Monoclinic Ag5CoSi2O8 from first principles

The starting structure is that of Li5AlSi2O8 (C2), with Al replaced by Co, and Li replaced by Ag.

Method
VASP relaxed the atoms and the lattice in PBE+U, with PBE PAW potentials (O, Si, Co, Ag), a 520 eV cutoff, Gaussian smearing of 0.05 eV, U = 3.32 eV on Co d and 4×4×3 k-points along the computed cell's own vectors. r2SCAN was run once at that geometry, with no U, from the same starting spins. The spins are collinear and spin–orbit coupling is left out, so no moment has an orbital part. An atom's moment is the part within a sphere round it, so the atoms' moments needn't add up to the cell's. In a test, such moments on V to Ni lay typically 0.2 to 0.4 μB from measured ordered moments.

Computing times, on virtual CPUs of a shared Intel Xeon server
Method | k-points | Work | Runs | Total CPU time
PBE+U (VASP) | 4×4×3 | 1 cell of 16 atoms, relaxed | 10 | 95 min
r2SCAN (VASP) | 4×4×3 | 1 cell of 16 atoms, fixed geometry | 1 | 26 min
A total includes any relaxation, mostly from another method's geometry, and further runs for band edges, spin states, other properties or references, whose cells and meshes can differ.

A machine-learned potential finds that the relaxed structure, once disturbed, distorts and gains about 11 meV per atom or more. In a metal, r2SCAN tends to overstate moments. The PBE+U formation energy is against the pure elements, each relaxed by the same method but with no U on Co. It includes the fitted corrections of Wang et al. (2021) that the Materials Project uses: −0.687 eV for each O and −1.638 eV for each Co. In a test on known compounds, such values lay typically 0.05 eV per atom from measured enthalpies, and over 0.18 in one case of ten. It doesn't show whether the crystal is stable against other compounds.

Structure
The crystal is monoclinic (C2). Its 16-atom cell in JSON:
{"lattice_angstrom": [[3.8169, -4.2911, -0.0036], [3.8169, 4.2911, -0.0036], [-0.0248, 0.0, 6.9127]], "species": ["O", "O", "O", "O", "O", "O", "O", "O", "Si", "Si", "Co", "Ag", "Ag", "Ag", "Ag", "Ag"], "fractional": [[0.7372, 0.0871, 0.7079], [0.1072, 0.8461, 0.7482], [0.1539, 0.8928, 0.2518], [0.9129, 0.2628, 0.2921], [0.6987, 0.692, 0.927], [0.7229, 0.6542, 0.5464], [0.3458, 0.2771, 0.4536], [0.308, 0.3013, 0.073], [0.8177, 0.8224, 0.7341], [0.1776, 0.1823, 0.2659], [0.6934, 0.3066, 0.5], [0.7291, 0.2709, 0.0], [0.3031, 0.6969, 0.5], [0.2974, 0.7026, 0.0], [0.2497, 0.2545, 0.7653], [0.7455, 0.7503, 0.2347]]}

Spin moments in μB, in the same order of atoms:
PBE+U: 0.05 0.01 0.01 0.05 0.01 0.04 0.04 0.01 0.01 0.01 2.72 0.01 −0.01 0.02 0.01 0.01
r2SCAN: 0.10 0.10 0.10 0.10 0.05 0.10 0.10 0.05 0.00 0.00 2.79 0.03 0.06 0.14 0.07 0.07

Results
Net spin moment of the 16-atom cell: PBE+U gives 3.08 μB, r2SCAN gives 3.99 μB
Formation energy: PBE+U gives −1.496 eV/atom
Volume: PBE+U gives 14.15 Å³ per atom

In PBE+U the state given has parallel spins, and no gap or one of under 0.1 eV. Its spins started with sizes of 4 μB on Co. The crystal was relaxed from a start with parallel spins. No other order was tried, so the true one is left open. The relaxation kept the symmetry of the atoms and their starting spins. Any distortions of under 0.02 Å were then averaged out. r2SCAN reached another spin state than PBE+U did.